Relaxed structures: La2Pd2PAsO2

In La2Pd2PAsO2, one As atom in 4 was replaced by Si or Sn. All runs used one cell of 32 atoms, in which the atoms and the lattice relaxed.

La2Pd2PAsO2 (P4mm), relaxed in HSE06:
{"group": "P4mm", "cell": {"a": 4.211, "c": 8.227}, "sites": [["As", "1a", 0, 0, 0.511], ["La", "1a", 0, 0, 0.9995], ["La", "1b", 0.5, 0.5, 0.7208], ["O", "2c", 0, 0.5, 0.86], ["P", "1b", 0.5, 0.5, 0.2182], ["Pd", "2c", 0, 0.5, 0.3507]]}

Si substituting for As in La2Pd2PAsO2 (P4mm), 1 in 4, relaxed in r2SCAN:
{"group": "I4mm", "cell": {"a": 8.352, "c": 16.803}, "sites": [["As", "2a", 0, 0, 0.7468], ["As", "4b", 0, 0.5, 0.2369], ["La", "2a", 0, 0, 0.4985], ["La", "2a", 0, 0, 0.9974], ["La", "4b", 0, 0.5, 0.0006], ["La", "8c", 0.2499, 0.2499, 0.139], ["O", "8d", 0, 0.2485, 0.0697], ["O", "8d", 0, 0.249, 0.5692], ["P", "8c", 0.2485, 0.2485, 0.8939], ["Pd", "8d", 0, 0.2494, 0.3252], ["Pd", "8d", 0, 0.2552, 0.8235], ["Si", "2a", 0, 0, 0.2584]]}

Si substituting for As in La2Pd2PAsO2 (P4mm), 1 in 4, relaxed in PBEsol:
{"group": "I4mm", "cell": {"a": 8.287, "c": 16.468}, "sites": [["As", "2a", 0, 0, 0.7449], ["As", "4b", 0, 0.5, 0.2355], ["La", "2a", 0, 0, 0.498], ["La", "2a", 0, 0, 0.9969], ["La", "4b", 0, 0.5, 0], ["La", "8c", 0.2498, 0.2498, 0.1398], ["O", "8d", 0, 0.2485, 0.0699], ["O", "8d", 0, 0.249, 0.5695], ["P", "8c", 0.2488, 0.2488, 0.8954], ["Pd", "8d", 0, 0.2502, 0.3248], ["Pd", "8d", 0, 0.2553, 0.8237], ["Si", "2a", 0, 0, 0.2553]]}

Si substituting for As in La2Pd2PAsO2 (P4mm), 1 in 4, relaxed in HSE06:
{"group": "I4mm", "cell": {"a": 8.368, "c": 16.648}, "sites": [["As", "2a", 0, 0, 0.7489], ["As", "4b", 0, 0.5, 0.2369], ["La", "2a", 0, 0, 0.4987], ["La", "2a", 0, 0, 0.9972], ["La", "4b", 0, 0.5, 0.0011], ["La", "8c", 0.25, 0.25, 0.6386], ["O", "8d", 0, 0.2482, 0.0699], ["O", "8d", 0, 0.249, 0.569], ["P", "8c", 0.2479, 0.2479, 0.8927], ["Pd", "8d", 0, 0.2503, 0.326], ["Pd", "8d", 0, 0.2559, 0.8225], ["Si", "2a", 0, 0, 0.2623]]}

Sn substituting for As in La2Pd2PAsO2 (P4mm), 1 in 4, relaxed in r2SCAN:
{"group": "I4mm", "cell": {"a": 8.385, "c": 16.992}, "sites": [["As", "2a", 0, 0, 0.7361], ["As", "4b", 0, 0.5, 0.2313], ["La", "2a", 0, 0, 0.4974], ["La", "2a", 0, 0, 0.9979], ["La", "4b", 0, 0.5, 0.0032], ["La", "8c", 0.2486, 0.2486, 0.6377], ["O", "8d", 0, 0.2473, 0.0694], ["O", "8d", 0, 0.2483, 0.5682], ["P", "8c", 0.2498, 0.2498, 0.3918], ["Pd", "8d", 0, 0.2408, 0.8194], ["Pd", "8d", 0, 0.2905, 0.3355], ["Sn", "2a", 0, 0, 0.2696]]}

Sn substituting for As in La2Pd2PAsO2 (P4mm), 1 in 4, relaxed in PBEsol:
{"group": "I4mm", "cell": {"a": 8.326, "c": 16.618}, "sites": [["As", "2a", 0, 0, 0.7342], ["As", "4b", 0, 0.5, 0.2298], ["La", "2a", 0, 0, 0.4968], ["La", "2a", 0, 0, 0.9973], ["La", "4b", 0, 0.5, 0.0028], ["La", "8c", 0.2488, 0.2488, 0.6387], ["O", "8d", 0, 0.2473, 0.0698], ["O", "8d", 0, 0.2482, 0.5686], ["P", "8c", 0.2494, 0.2494, 0.3933], ["Pd", "8d", 0, 0.2406, 0.8199], ["Pd", "8d", 0, 0.29, 0.3345], ["Sn", "2a", 0, 0, 0.2657]]}

Sn substituting for As in La2Pd2PAsO2 (P4mm), 1 in 4, relaxed in HSE06:
{"group": "I4mm", "cell": {"a": 8.37, "c": 17.03}, "sites": [["As", "2a", 0, 0, 0.7357], ["As", "4b", 0, 0.5, 0.229], ["La", "2a", 0, 0, 0.4986], ["La", "2a", 0, 0, 0.9979], ["La", "4b", 0, 0.5, 0.0048], ["La", "8c", 0.2489, 0.2489, 0.6375], ["O", "8d", 0, 0.2462, 0.069], ["O", "8d", 0, 0.2479, 0.5685], ["P", "8c", 0.249, 0.249, 0.3895], ["Pd", "8d", 0, 0.2394, 0.817], ["Pd", "8d", 0, 0.2998, 0.3384], ["Sn", "2a", 0, 0, 0.2791]]}
